Computed properties of Zn4S3Te (P3m1)

The starting structure is that of ZnS (P6_3mc), with 1/4 of the S replaced by Te in one ordered arrangement.

Method
Structure relaxed by PBEsol in the program VASP. Also run on that structure: G0W0@PBE (VASP). Relaxed separately: the machine-learned potential PET-MAD-S 1.6 and r2SCAN+D3(BJ) (GPAW).

Computing times, on virtual CPUs of a shared server
Method | k-points | One run
PBEsol (VASP) | 7×7×2 | not given
r2SCAN+D3(BJ) (GPAW) | 7×7×2 | 5.6 min on 4 CPUs
HSE06 (VASP) | 4×4×1 | not given
G0W0@PBE (VASP) | 3×3×1 | not given
PET-MAD-S 1.6 | n/a | under 1 s on 1 CPU
One run is the wall time to compute the 8-atom cell from scratch, at fixed geometry with those k-points, plus any analysis of its bands, orbitals and charges, which differs between methods.

The G0W0@PBE gap is rough, as its k-mesh is coarse. Spin-orbit coupling is left out of the properties listed below, though the crystal holds Te. The formation energy's elemental references include the S8 molecule.

Structure
The crystal is trigonal (P3m1). Its primitive cell in extended XYZ format, in Å:
8
Lattice="3.9111 0 0 -1.9556 3.3871 0 0 0 12.8586" pbc="T T T"
S 1.956 1.129 5.805
S 0 2.258 8.846
S 1.956 1.129 11.892
Zn 0 2.258 12.599
Zn 1.956 1.129 3.503
Zn 0 2.258 6.514
Zn 1.956 1.129 9.559
Te 0 2.258 2.36

Stability
At 0 K, PBEsol finds no imaginary vibration at the zone centre.

Properties
Property | PBEsol | G0W0@PBE | PET-MAD-S 1.6 | r2SCAN+D3(BJ)
Band gap (eV) | 0.22 | 1.15 | n/a | 0.84
Formation energy (eV/atom) | −0.650 | n/a | −0.853 | n/a
Volume per atom (Å³) | 21.29 | n/a | 21.71 | 21.19
Bulk modulus (GPa) | 68 | n/a | 66 | 71
Shear modulus (GPa) | 30 | n/a | 31 | 33
Debye temperature from elasticity (K) | 302 | n/a | 307 | 315

The PBEsol gap is so narrow that the bands may be crossed or inverted. The force field Stillinger-Weber disagrees on the bulk modulus, giving 107 GPa.